Relaxed structures: Mg2Zn3SSe4

In Mg2Zn3SSe4, one Mg atom in 10 (next to 4 Se) was replaced by Be or Cu. All runs used one cell of 50 atoms, in which the atoms and the lattice relaxed.

Be substituting for Mg (next to 4 Se) in Mg2Zn3SSe4 (Imm2), 1 in 10, relaxed in HSE06:
50
Lattice="-4.0437 -8.0652 0 8.0875 -4.0326 0 -2.0219 6.0489 14.2809" pbc="T T T"
Zn 4.078 -8.04 0.034
Zn 4.08 -4.076 0.044
Zn 8.054 -4.058 0.034
Zn -0.037 -3.989 0.044
Zn 0 -8.065 0.097
Se 4.044 -10.082 1.445
Se 4.049 -6.059 1.504
Se -0.016 -6.02 1.474
Se -0.005 -2.006 1.504
Se 4.06 -2.046 1.474
Zn -2.035 -6.052 2.888
Zn 2.01 -6.041 2.892
Zn -2.022 -2.016 2.923
Zn 2.034 -2.024 2.892
Zn 6.079 -2.013 2.888
Se 2.028 -8.065 4.311
Se -2.021 -4.04 4.331
Se 2.022 -4.033 4.322
Se 6.065 -4.025 4.331
Se 2.016 0 4.311
Zn -4.042 -4.044 5.742
Zn 0.008 -4.027 5.743
Zn 4.036 -4.039 5.743
Zn -0.002 0.012 5.742
Zn 4.044 0 5.712
S -0.009 -6.057 7.003
S 4.012 -6.064 7.026
S 0.032 -2.001 7.026
S 4.053 -2.008 7.003
S 0 2.016 7.053
Mg -2 -6.09 8.435
Mg 1.983 -6.089 8.429
Mg -2.022 -2.016 8.364
Mg 2.061 -1.976 8.429
Mg 6.043 -1.975 8.435
Se -2.092 -4.03 9.916
Se 2.022 -4.033 9.914
Se -1.951 -0.002 9.916
Se 2.236 -0.003 10.084
Se 5.852 0.003 10.084
Mg -0.032 -4.111 11.417
Mg 4.076 -3.955 11.417
Mg 0.081 -0.026 11.459
Be 4.044 0 11.458
Mg -0.081 4.058 11.459
Se 4.047 -1.818 12.829
Se 4.041 1.818 12.829
Se -0.003 -2.077 12.966
Se -4.041 -1.955 12.966
Se 0 2.016 12.977

Be substituting for Mg (next to 4 Se) in Mg2Zn3SSe4 (Imm2), 1 in 10, relaxed in PBEsol:
50
Lattice="-4.0091 -7.988 0 8.0183 -3.9941 0 -2.0046 5.9911 14.1827" pbc="T T T"
Zn 0 -7.988 0.123
Zn 4.046 -7.964 0.056
Zn -0.04 -3.951 0.066
Zn 4.049 -4.037 0.066
Zn 7.982 -4.018 0.056
Se 4.009 -9.985 1.446
Se -0.016 -5.96 1.477
Se 4.015 -6.002 1.506
Se -0.006 -1.986 1.506
Se 4.026 -2.028 1.477
Zn -2.019 -5.995 2.868
Zn 1.993 -5.983 2.872
Zn -2.005 -1.997 2.904
Zn 2.016 -2.005 2.872
Zn 6.028 -1.993 2.868
Se 2.01 -7.987 4.269
Se -2.003 -4.002 4.291
Se 2.005 -3.994 4.281
Se 6.012 -3.986 4.291
Se 1.999 -0.001 4.269
Zn 0 -7.988 5.651
Zn -4.007 -4.006 5.68
Zn 0.009 -3.99 5.683
Zn 4 -3.998 5.683
Zn -0.002 0.012 5.68
S -0.009 -6 6.917
S 3.974 -6.005 6.935
S 0.036 -1.983 6.935
S 4.019 -1.988 6.917
S 0 1.997 6.964
Mg -2.005 -1.997 8.277
Mg -1.984 -6.039 8.36
Mg 1.966 -6.037 8.354
Mg 2.044 -1.951 8.354
Mg 5.993 -1.95 8.36
Se -2.083 -3.99 9.842
Se 2.005 -3.994 9.844
Se -1.926 -0.004 9.842
Se 2.225 -0.003 10.026
Se 5.793 0.002 10.026
Mg -0.037 -4.072 11.351
Mg 0.082 -0.027 11.401
Be 4.009 0 11.403
Mg -3.972 0.078 11.351
Mg -0.082 4.021 11.401
Se 4.012 -1.798 12.774
Se 4.006 1.798 12.774
Se -0.004 -2.062 12.917
Se -4.005 -1.932 12.917
Se 0 1.997 12.929

Be substituting for Mg (next to 4 Se) in Mg2Zn3SSe4 (Imm2), 1 in 10, relaxed in r2SCAN:
50
Lattice="-4.0275 -8.0315 0 8.055 -4.0158 0 -2.0138 6.0236 14.2305" pbc="T T T"
Zn 4.062 -8.007 0.049
Zn 8.02 -4.04 0.049
Zn 0 -8.032 0.112
Zn 4.065 -4.058 0.058
Zn -0.037 -3.973 0.058
Se 4.028 -10.039 1.448
Se -0.016 -5.995 1.477
Se 4.033 -6.034 1.506
Se -0.005 -1.998 1.506
Se 4.044 -2.037 1.477
Zn -2.027 -6.027 2.878
Zn 2.002 -6.016 2.882
Zn -2.014 -2.008 2.913
Zn 2.025 -2.016 2.882
Zn 6.054 -2.005 2.878
Se 2.019 -8.031 4.288
Se -2.013 -4.023 4.309
Se 2.014 -4.016 4.3
Se 6.041 -4.008 4.309
Se 2.009 0 4.288
Zn 0 -8.032 5.679
Zn -4.026 -4.027 5.708
Zn 0.008 -4.011 5.709
Zn 4.02 -4.021 5.709
Zn -0.001 0.011 5.708
S -0.009 -6.032 6.959
S 3.996 -6.038 6.979
S 0.031 -1.993 6.979
S 4.036 -2 6.959
S 0 2.008 7.006
Mg -2.014 -2.008 8.324
Mg -1.993 -6.065 8.395
Mg 1.976 -6.064 8.389
Mg 2.051 -1.968 8.389
Mg 6.021 -1.966 8.395
Se -2.084 -4.013 9.879
Se 2.014 -4.016 9.878
Se -1.943 -0.003 9.879
Se 2.22 -0.003 10.046
Se 5.835 0.003 10.046
Mg -0.032 -4.089 11.385
Mg 4.059 -3.942 11.385
Mg 0.077 -0.025 11.43
Be 4.027 0 11.427
Mg -0.077 4.04 11.43
Se 4.03 -1.817 12.805
Se 4.025 1.817 12.805
Se -0.003 -2.068 12.941
Se -4.025 -1.948 12.941
Se 0 2.008 12.952

Cu substituting for Mg (next to 4 Se) in Mg2Zn3SSe4 (Imm2), 1 in 10, spin-polarized, relaxed in HSE06:
50
Lattice="-4.065 -8.0404 0 8.105 -4.0075 0 -2.02 6.024 14.4263" pbc="T T T"
Zn -0.01 -8.035 0.085
Zn 4.025 -8.012 0.095
Zn 0.005 -3.984 0.092
Zn 4.04 -4.046 0.092
Zn 0.02 -0.018 0.095
Se 4.042 -10.039 1.507
Se -0.015 -6.015 1.507
Se 4.033 -6.027 1.549
Se 0.012 -2.003 1.549
Se 4.06 -2.015 1.507
Zn -2.036 -6.031 2.93
Zn 2 -6.019 2.947
Zn -2.03 -2.011 2.945
Zn 2.045 -2.011 2.947
Zn 6.081 -1.999 2.93
Se 2.015 -8.035 4.364
Se -2.032 -4.025 4.363
Se 2.022 -4.015 4.376
Se 6.077 -4.006 4.363
Se 2.03 0.005 4.364
Zn -4.057 -4.028 5.779
Zn -0.008 -4.016 5.784
Zn 4.053 -4.014 5.784
Zn -0.003 0.006 5.779
Zn 4.055 0.005 5.779
S -0.011 -6.027 7.065
S 4.047 -6.027 7.067
S -0.002 -2.003 7.067
S 4.056 -2.004 7.065
S 0.003 2.009 7.075
Mg -2.031 -6.065 8.473
Mg 2.016 -6.045 8.459
Mg -2.03 -2.011 8.458
Mg 2.029 -1.985 8.459
Mg 6.075 -1.965 8.473
Se -2.056 -4.032 10.016
Se 2.022 -4.015 10.004
Se -2.004 0.01 10.016
Se 2.106 -0.016 10.066
Se 6.004 0.026 10.066
Mg -0.012 -4.119 11.529
Mg -4.105 -3.992 11.546
Mg 4.057 -3.912 11.529
Mg 0.045 -0.031 11.546
Cu 4.055 0.005 11.582
Se -0.005 -2.079 13.099
Se -4.055 -1.944 13.099
Se 4.042 -1.849 13.109
Se 4.068 1.859 13.109
Se 0.003 2.009 13.104

Cu substituting for Mg (next to 4 Se) in Mg2Zn3SSe4 (Imm2), 1 in 10, spin-polarized, relaxed in PBEsol:
50
Lattice="-4.0185 -7.9436 0 8.0289 -3.9677 0 -2.0052 5.9556 14.3407" pbc="T T T"
Zn -0.003 -7.942 0.103
Zn 4.014 -7.926 0.103
Zn 4.019 -3.998 0.105
Zn -0.007 -3.942 0.105
Zn -0.002 -0.014 0.103
Se 4.011 -9.926 1.511
Se 3.998 -5.962 1.548
Se -0.009 -5.946 1.513
Se 0.014 -1.978 1.548
Se 4.021 -1.994 1.513
Zn -2.011 -5.963 2.911
Zn 1.988 -5.95 2.927
Zn -2.008 -1.986 2.921
Zn 2.024 -1.99 2.927
Zn 6.023 -1.977 2.911
Se 2.002 -7.942 4.329
Se -2.007 -3.976 4.325
Se 2.006 -3.97 4.339
Se 6.019 -3.964 4.325
Se 2.01 0.002 4.329
Zn -0.003 -7.942 5.728
Zn -4.012 -3.978 5.723
Zn -0.003 -3.97 5.732
Zn 4.015 -3.97 5.732
Zn -0.005 0.005 5.723
S -0.007 -5.957 6.988
S 4.009 -5.962 6.987
S 0.003 -1.979 6.987
S 4.019 -1.983 6.988
S 0.001 1.985 6.993
Mg -2.009 -6.002 8.41
Mg 1.999 -5.991 8.4
Mg -2.008 -1.986 8.387
Mg 2.013 -1.949 8.4
Mg 6.021 -1.938 8.41
Se 2.006 -3.97 9.944
Se -2.048 -3.984 9.956
Se -1.969 0.011 9.956
Se 2.12 -0.01 10.036
Se 5.911 0.013 10.036
Mg -0.016 -4.091 11.472
Mg 4.028 -3.849 11.472
Mg 0.06 -0.034 11.5
Cu 4.015 0.002 11.514
Mg -0.059 4.005 11.5
Se 0 -2.068 13.061
Se -4.017 -1.905 13.061
Se 4.012 -1.816 13.054
Se 4.019 1.819 13.054
Se 0.001 1.985 13.072

Cu substituting for Mg (next to 4 Se) in Mg2Zn3SSe4 (Imm2), 1 in 10, spin-polarized, relaxed in r2SCAN:
50
Lattice="-4.0451 -7.9992 0 8.0677 -3.9882 0 -2.0113 5.9937 14.3732" pbc="T T T"
Zn -0.009 -7.995 0.097
Zn 4.019 -7.975 0.101
Zn -0.004 -3.966 0.098
Zn 4.031 -4.024 0.098
Zn 0.008 -0.015 0.101
Se 4.025 -9.989 1.51
Se -0.014 -5.985 1.509
Se 4.015 -5.998 1.546
Se 0.012 -1.992 1.546
Se 4.041 -2.005 1.509
Zn -2.025 -6.002 2.919
Zn 1.994 -5.988 2.934
Zn -2.02 -2.001 2.931
Zn 2.033 -2.002 2.934
Zn 6.053 -1.988 2.919
Se 2.007 -7.994 4.341
Se -2.022 -4.004 4.34
Se 6.049 -3.986 4.34
Se 2.02 0.004 4.341
Se 2.014 -3.995 4.352
Zn -4.037 -4.008 5.746
Zn -0.004 0.006 5.746
Zn 4.036 0.005 5.746
Zn -0.007 -3.996 5.752
Zn 4.034 -3.994 5.752
S -0.011 -5.997 7.02
S 4.028 -5.998 7.022
S -0.001 -1.992 7.022
S 4.038 -1.993 7.02
S 0.002 1.999 7.031
Mg -2.02 -6.038 8.437
Mg 2.006 -6.021 8.423
Mg -2.02 -2.001 8.419
Mg 2.021 -1.969 8.423
Mg 6.048 -1.952 8.437
Se -2.053 -4.012 9.98
Se 2.014 -3.995 9.966
Se -1.988 0.01 9.98
Se 2.109 -0.014 10.042
Se 5.963 0.023 10.042
Mg -0.014 -4.1 11.492
Mg 4.041 -3.89 11.492
Mg 0.052 -0.031 11.516
Cu 4.036 0.005 11.543
Mg -0.047 4.028 11.516
Se -0.003 -2.071 13.072
Se -4.037 -1.93 13.072
Se 4.026 -1.842 13.072
Se 4.046 1.851 13.072
Se 0.002 1.999 13.079
